Relaxed structures: Pt5PdSi3

Films of Pt5PdSi3 with (100) faces were cut to different thicknesses. Each has the bulk's composition, and bare surfaces. Indices refer to the conventional cell of the ordered crystal (C2). On the cubic axes of the simpler crystal in which Pd and Pt aren't told apart, (100) is of the type {110}. The in-plane lattice was held at the bulk's, and all atoms relaxed.

The (100) surface of Pt5PdSi3 (C2), 6.1 Å film, relaxed in PBE:
9
Lattice="5.6206 0 0 0 4.0994 0 0 0 17.1249" pbc="T T F"
Si 1.859 0.399 6.523
Pt 0.521 2.449 6.611
Pt 3.252 2.449 6.622
Pt 0.438 0.399 8.562
Pd 3.277 0.399 8.562
Si 4.695 2.449 8.562
Pt 0.521 2.449 10.514
Pt 3.252 2.449 10.503
Si 1.859 0.399 10.601

The (100) surface of Pt5PdSi3 (C2), 12.3 Å film, relaxed in PBE:
18
Lattice="5.6206 0 0 0 4.0994 0 0 0 23.2709" pbc="T T F"
Si 1.871 0.598 6.529
Pt 0.529 2.648 6.633
Pt 3.25 2.648 6.631
Si 4.687 2.648 8.547
Pt 0.453 0.598 8.607
Pd 3.279 0.598 8.619
Si 1.865 0.598 10.618
Pt 0.463 2.648 10.609
Pt 3.276 2.648 10.614
Pt 0.465 0.598 12.657
Pt 3.274 0.598 12.662
Si 4.675 2.648 12.653
Si 1.877 0.598 14.724
Pd 0.469 2.648 14.652
Pt 3.263 2.648 14.664
Pt 0.44 0.598 16.64
Pt 3.339 0.599 16.638
Si 4.682 2.648 16.742

The (100) surface of Pt5PdSi3 (C2), 18.4 Å film, relaxed in PBE:
27
Lattice="5.6206 0 0 0 4.0994 0 0 0 29.4169" pbc="T T F"
Si 1.872 0.686 6.526
Pt 0.527 2.735 6.634
Pt 3.251 2.736 6.634
Pt 0.457 0.693 8.609
Pd 3.279 0.694 8.622
Si 4.688 2.746 8.552
Si 1.867 0.714 10.625
Pt 0.465 2.763 10.618
Pt 3.28 2.764 10.626
Pt 0.463 0.749 12.675
Pt 3.276 0.75 12.682
Si 4.68 2.8 12.655
Si 1.872 0.798 14.708
Pd 0.465 2.848 14.708
Pt 3.278 2.848 14.708
Pt 0.463 0.847 16.741
Pt 3.276 0.846 16.735
Si 4.68 2.896 16.762
Si 1.867 0.882 18.792
Pt 0.465 2.932 18.799
Pt 3.28 2.931 18.791
Pt 0.457 0.902 20.808
Pd 3.279 0.902 20.795
Si 4.688 2.949 20.865
Pt 0.527 2.961 22.783
Pt 3.251 2.959 22.783
Si 1.872 0.91 22.89
